Crystal record: Sc3RhRu2Ge3 (Amm2)

Sc3RhRu2Ge3 was derived from Sc3RhCo2Ge3 (Amm2) by replacing Co by Ru.

Structure relaxed by r2SCAN in the program VASP. Relaxed separately: PBEsol (Quantum ESPRESSO) and the machine-learned potential SevenNet-l3i5.

Computing times, on virtual CPUs of a shared Intel Xeon server
Method | k-points | One run
r2SCAN (VASP) | 9×6×6 | not given
PBEsol (Quantum ESPRESSO) | 9×6×6 | 3.5 min on 8 CPUs
SevenNet-l3i5 | n/a | under 1 s on 1 CPU
One run is the wall time to compute the 9-atom cell from scratch, at fixed geometry with those k-points, plus any analysis of its bands, orbitals and charges, which differs between methods.

The density of states is a broadened average over interpolated bands, and can be 20% or more from the value at the Fermi level itself.

The crystal is orthorhombic (Amm2). Its primitive cell in POSCAR format:
Sc3RhRu2Ge3
1.0
3.6032 0 0
0 5.954 3.4167
0 -5.954 3.4167
Sc Ru Ge Rh
3 2 3 1
Direct
0 0.9817 0.9817
0 0.5794 0.1691
0 0.1691 0.5794
0.5 0.8241 0.5766
0.5 0.5766 0.8241
0 0.5753 0.5753
0.5 0.2435 0.9106
0.5 0.9106 0.2435
0.5 0.3274 0.3274

Property | r2SCAN | PBEsol | SevenNet-l3i5
Formation energy (eV/atom) | −0.920 | −0.893 | −0.888
Volume per atom (Å³) | 16.29 | 15.89 | 16.70
Bulk modulus (GPa) | n/a | n/a | 139
Density of states at E_F (states/eV per atom) | 0.40 | 0.43 | n/a

It has no band gap in r2SCAN, and the states at the Fermi level are mainly Ru d and Sc d.

At 0 K, SevenNet-l3i5 finds it unstable, with imaginary vibration in a supercell of 72 atoms (down to 47i cm⁻¹).